Monoclinic Cs4Bi3Cl3 from first principles

Cs4Bi3Cl3 was built from Cs4P3Cl3 (Cm; itself made from Cs2Se3 by substitution) by replacing P by As, then replacing As by Bi.

The geometry is from r2SCAN (VASP, 450 eV cutoff) under symmetry constraints. Values from PBEsol (GPAW) and the machine-learned potential MACE-MPA-0 follow a separate relaxation.

Computing times, on virtual CPUs of a shared server
Method | k-points | One run
r2SCAN (VASP) | 5×5×4 | not given
PBEsol (GPAW) | 5×5×4 | 2.5 min on 6 CPUs
SCAN (VASP) | 5×5×4 | not given
MACE-MPA-0 | n/a | under 1 s on 1 CPU
One run is the wall time to compute the 10-atom cell from scratch, at fixed geometry with those k-points, plus any analysis of its bands, orbitals and charges, which differs between methods.

An atom moved by 0.9 Å as the cell relaxed, so its bonds may not be those that it was built with. The cell's proportions changed by 26% as it relaxed. A machine-learned potential finds that this structure, once disturbed, distorts and gains at least 79 meV per atom. The density of states is a broadened average over interpolated bands, and can be 20% or more from the value at the Fermi level itself. The orbitals' densities at the program's own Fermi level add up to more than the r2SCAN density of states. Two such values in three are over 10% too low, and some by half.

data_Cs4Bi3Cl3
_symmetry_space_group_name_H-M 'Cm'
_symmetry_Int_Tables_number 8
_cell_length_a 11.944
_cell_length_b 9.768
_cell_length_c 9.78
_cell_angle_alpha 90
_cell_angle_beta 119.64
_cell_angle_gamma 90
loop_
_atom_site_label
_atom_site_fract_x
_atom_site_fract_y
_atom_site_fract_z
Bi1 0.2448 0.1515 0.5813
Bi2 0.2441 0 0.8423
Cl1 0.2578 0.2572 0.1821
Cl2 0.7648 0 0.7117
Cs1 0.6065 0 0.9074
Cs2 0.4701 0 0.3657
Cs3 0.8813 0 0.4655
Cs4 0.0281 0 0.0826

Property | Method and value
Formation energy (eV/atom) | r2SCAN gives −1.201, PBEsol gives −1.038, MACE-MPA-0 gives −1.127
Volume per atom (Å³) | r2SCAN gives 49.59, PBEsol gives 46.42, MACE-MPA-0 gives 50.45
Density of states within 0.4 eV of E_F (states/eV per atom) | r2SCAN gives 0.55, PBEsol gives 0.55

It has no band gap in r2SCAN, and the states at the Fermi level are mainly Bi p.

At 0 K, MACE-MPA-0 finds almost no stiffness against one strain.